Crystal record: Hf3Ti4C7 (R-3m)

The starting structure is that of TiC (Fm-3m), with 3/7 of the Ti replaced by Hf in one ordered arrangement.

How was it computed?
The geometry is from r2SCAN (500 eV cutoff) under symmetry constraints. Values from PBEsol and the machine-learned potential PET-MAD-S 1.6 follow a separate relaxation.

Computing times, on virtual CPUs of a shared Intel Xeon server
Method | k-points | One run
r2SCAN | 11×11×11 | 1.9 min on 4 CPUs
PBEsol | 11×11×11 | 2.1 min on 2 CPUs
r2SCAN+SOC | 11×11×11 | 3.9 min on 6 CPUs
PET-MAD-S 1.6 | n/a | under 1 s on 1 CPU
One run is the wall time to compute the 14-atom cell from scratch, at fixed geometry with those k-points, plus any analysis of its bands, orbitals and charges, which differs between methods.

The formation energy's elemental references include diamond-cubic C. The density of states is a broadened average over interpolated bands, and can be 20% or more from the value at the Fermi level itself.

Where are the atoms?
The crystal is trigonal (R-3m). Its primitive cell in POSCAR format:
Hf3Ti4C7
1.0
-3.1676 0 0
1.5838 -2.7432 0
1.5838 0.9144 17.9967
C Ti Hf
7 4 3
Direct
0.4243 0.2122 0.6365
0 0.5 0.5
0.5757 0.7878 0.3635
0.1512 0.0756 0.2267
0.7171 0.3586 0.0757
0.2829 0.6414 0.9243
0.8488 0.9244 0.7733
0.1363 0.5682 0.7045
0.7121 0.8561 0.5682
0.2879 0.1439 0.4318
0.8637 0.4318 0.2955
0.4344 0.7172 0.1516
0 0 0
0.5656 0.2828 0.8484

What is known of its stability?
At 0 K, PBEsol finds no imaginary vibration at the zone centre.

What does the calculation predict?
Method | Formation energy (eV/atom) | Bulk modulus (GPa) | Density of states within 0.4 eV of E_F (states/eV per atom) | Shear modulus (GPa)
r2SCAN | −1.040 | n/a | 0.14 | n/a
PBEsol | −0.915 | 255 | 0.17 | 182
PET-MAD-S 1.6 | −1.047 | 227 | n/a | 178